Relaxed structures: La2NiTi3O10

In La2NiTi3O10, every Ni atom was replaced by Mn, Co or Pd. Each began in the structure of La2NiTi3O10, and the atoms and the lattice relaxed within its symmetry.

La2CoTi3O10 (I-4m2), spin-polarized, unstable to distortion according to a learned potential, relaxed in PBEsol (VASP):
{"group": "I-4m2", "cell": {"a": 3.788, "c": 26.837}, "sites": [["Co", "2c", 0, 0.5, 0.25], ["La", "4e", 0, 0, 0.4199], ["O", "4e", 0, 0, 0.0721], ["O", "4e", 0, 0, 0.225], ["O", "4f", 0, 0.5, 0.0004], ["O", "4f", 0, 0.5, 0.1413], ["O", "4f", 0, 0.5, 0.6407], ["Ti", "2a", 0, 0, 0], ["Ti", "4e", 0, 0, 0.1577]]}
